Relaxed structures: La3FeAl2O9

Hydrostatic pressure was applied to La3FeAl2O9. The atoms and the lattice relaxed at each pressure.

La3FeAl2O9 (P4/mmm), at 4 GPa, spin-polarized, relaxed in PBEsol (GPAW):
{"group": "P4/mmm", "cell": {"a": 3.763, "c": 11.341}, "sites": [["Al", "2g", 0, 0, 0.3352], ["Fe", "1a", 0, 0, 0], ["La", "1d", 0.5, 0.5, 0.5], ["La", "2h", 0.5, 0.5, 0.1666], ["O", "1b", 0, 0, 0.5], ["O", "2f", 0, 0.5, 0], ["O", "2g", 0, 0, 0.1698], ["O", "4i", 0, 0.5, 0.3344]]}

La3FeAl2O9 (P4/mmm), at 8 GPa, spin-polarized, relaxed in PBEsol (GPAW):
{"group": "P4/mmm", "cell": {"a": 3.742, "c": 11.267}, "sites": [["Al", "2g", 0, 0, 0.3351], ["Fe", "1a", 0, 0, 0], ["La", "1d", 0.5, 0.5, 0.5], ["La", "2h", 0.5, 0.5, 0.1663], ["O", "1b", 0, 0, 0.5], ["O", "2f", 0, 0.5, 0], ["O", "2g", 0, 0, 0.1695], ["O", "4i", 0, 0.5, 0.3343]]}

La3FeAl2O9 (P4/mmm), at 12 GPa, spin-polarized, relaxed in PBEsol (GPAW):
{"group": "P4/mmm", "cell": {"a": 3.722, "c": 11.2}, "sites": [["Al", "2g", 0, 0, 0.3349], ["Fe", "1a", 0, 0, 0], ["La", "1d", 0.5, 0.5, 0.5], ["La", "2h", 0.5, 0.5, 0.1661], ["O", "1b", 0, 0, 0.5], ["O", "2f", 0, 0.5, 0], ["O", "2g", 0, 0, 0.1692], ["O", "4i", 0, 0.5, 0.3342]]}
